Computed properties of Ba2SnBi2 (P4/mbm)

The starting structure is a calculated one from the Alexandria database (agm003020409).

The geometry is from r2SCAN (our DFT code, 500 eV cutoff) under symmetry constraints. Single-point runs followed with the hybrid HSE06 (our DFT code). Values from PBEsol (our DFT code) and the machine-learned potential PET-OMAD-S follow a separate relaxation.

Computing times, on virtual CPUs of a shared AMD EPYC server
Method | k-points | One run
r2SCAN (our DFT code) | 4×4×6 | 75 s on 1 CPU
r2SCAN (VASP) | 4×4×6 | not given
PBEsol (our DFT code) | 4×4×6 | 61 s on 1 CPU
MGGAC (VASP) | 4×4×6 | not given
r2SCAN+SOC (our DFT code) | 4×4×6 | 82 s on 6 CPUs
HSE06 (our DFT code) | 4×4×6 | 49 s on 8 CPUs
PET-OMAD-S | n/a | under 1 s on 1 CPU
One run is the wall time to compute the 10-atom cell from scratch, at fixed geometry with those k-points, plus any analysis of its bands, orbitals and charges, which differs between methods.

HSE06 tends to make a metal's bands too wide and its moments too large, so a GGA is often nearer to measurement. The density of states is a broadened average over interpolated bands, and can be 20% or more from the value at the Fermi level itself.

data_Ba2SnBi2
_symmetry_space_group_name_H-M 'P4/mbm'
_symmetry_Int_Tables_number 127
_cell_length_a 8.567
_cell_length_b 8.567
_cell_length_c 5.221
_cell_angle_alpha 90
_cell_angle_beta 90
_cell_angle_gamma 90
loop_
_atom_site_label
_atom_site_fract_x
_atom_site_fract_y
_atom_site_fract_z
Sn1 0 0 0.5
Ba1 0.322 0.178 0
Bi1 0.1268 0.3732 0.5

Property | Method and value
Formation energy (eV/atom) | r2SCAN gives −0.815, PBEsol gives −0.739, PET-OMAD-S gives −0.724
Volume per atom (Å³) | r2SCAN gives 38.32, PBEsol gives 36.46, PET-OMAD-S gives 36.65
Density of states at E_F (states/eV per atom) | r2SCAN gives 0.45, HSE06 gives 0.38, PBEsol gives 0.51
Highest phonon at Γ (cm⁻¹) | PBEsol gives 115, PET-OMAD-S gives 114

It has no band gap in r2SCAN, and the states at the Fermi level are mainly Sn p and Bi p. It has none in HSE06 either. With 5×5×9 k-points in place of 4×4×6, r2SCAN gives a density of states at E_F of 0.50 states/eV per atom.

At 0 K, PBEsol finds it unstable against strain.